Relaxed structures: Nb2AsP

Films of Nb2AsP with (100) faces were cut to different thicknesses. Each has the bulk's composition, and bare surfaces. Indices refer to the conventional cell of the ordered crystal (Pmm2). On the tetragonal axes of the simpler crystal in which P and As aren't told apart, (100) is of the type {100}. The in-plane lattice was held at the bulk's, and all atoms relaxed.

The (100) surface of Nb2AsP (Pmm2), 5.1 Å film, relaxed in PBEsol (GPAW):
12
Lattice="3.377 0 0 0 11.4747 0 0 0 16.3752" pbc="T T F"
P 1.689 4.605 6.535
As 0 7.539 6.517
Nb 1.689 0.364 6.556
Nb 0 2.772 6.574
P 1.689 2.065 8.188
Nb 0 5.571 8.188
Nb 1.689 8.577 8.188
As 0 10.667 8.188
Nb 1.689 0.364 9.82
Nb 0 2.772 9.801
P 1.689 4.605 9.84
As 0 7.539 9.858

The (100) surface of Nb2AsP (Pmm2), 8.4 Å film, relaxed in PBEsol (GPAW):
20
Lattice="3.377 0 0 0 11.4747 0 0 0 19.7504" pbc="T T F"
As 0 7.527 6.397
Nb 1.689 0.373 6.552
P 1.689 4.571 6.619
Nb 0 2.764 6.652
Nb 0 5.662 8.148
Nb 1.689 8.563 8.118
As 0 10.605 8.086
P 1.689 1.976 8.294
Nb 1.689 0.061 9.875
Nb 0 2.937 9.875
P 1.689 4.822 9.875
As 0 7.647 9.875
P 1.689 1.976 11.456
Nb 0 5.662 11.602
Nb 1.689 8.563 11.632
As 0 10.605 11.665
Nb 0 2.764 13.099
P 1.689 4.571 13.131
Nb 1.689 0.373 13.198
As 0 7.527 13.353

The (100) surface of Nb2AsP (Pmm2), 11.8 Å film, relaxed in PBEsol (GPAW):
28
Lattice="3.377 0 0 0 11.4747 0 0 0 23.1256" pbc="T T F"
As 0 7.483 6.38
Nb 1.689 0.421 6.565
P 1.689 4.575 6.626
Nb 0 2.755 6.673
Nb 1.689 8.55 8.076
As 0 10.598 8.07
Nb 0 5.643 8.151
P 1.689 2.002 8.324
Nb 1.689 0.065 9.85
As 0 7.653 9.827
Nb 0 2.899 9.941
P 1.689 4.794 9.898
P 1.689 1.917 11.563
Nb 0 5.692 11.563
Nb 1.689 8.601 11.563
As 0 10.567 11.563
Nb 0 2.899 13.185
P 1.689 4.794 13.227
Nb 1.689 0.065 13.276
As 0 7.653 13.298
P 1.689 2.002 14.801
Nb 0 5.643 14.974
Nb 1.689 8.55 15.05
As 0 10.598 15.055
Nb 0 2.755 16.452
P 1.689 4.575 16.499
Nb 1.689 0.421 16.561
As 0 7.483 16.746

The (100) surface of Nb2AsP (Pmm2), 15.2 Å film, relaxed in PBEsol (GPAW):
36
Lattice="3.377 0 0 0 11.4747 0 0 0 26.5009" pbc="T T F"
As 0 7.484 6.379
Nb 1.689 0.418 6.569
P 1.689 4.574 6.613
Nb 0 2.756 6.677
Nb 0 5.632 8.137
Nb 1.689 8.55 8.069
As 0 10.603 8.075
P 1.689 2.009 8.329
As 0 7.635 9.816
Nb 1.689 0.074 9.855
P 1.689 4.792 9.892
Nb 0 2.901 9.954
Nb 1.689 8.603 11.53
As 0 10.566 11.546
P 1.689 1.937 11.583
Nb 0 5.666 11.558
Nb 1.689 0.075 13.25
Nb 0 2.874 13.25
P 1.689 4.757 13.25
As 0 7.648 13.25
P 1.689 1.937 14.918
Nb 0 5.666 14.943
Nb 1.689 8.603 14.971
As 0 10.566 14.955
Nb 0 2.901 16.547
Nb 1.689 0.074 16.645
P 1.689 4.792 16.609
As 0 7.635 16.685
P 1.689 2.009 18.172
Nb 0 5.632 18.363
Nb 1.689 8.55 18.432
As 0 10.603 18.425
Nb 0 2.756 19.824
Nb 1.689 0.418 19.932
P 1.689 4.574 19.887
As 0 7.484 20.122
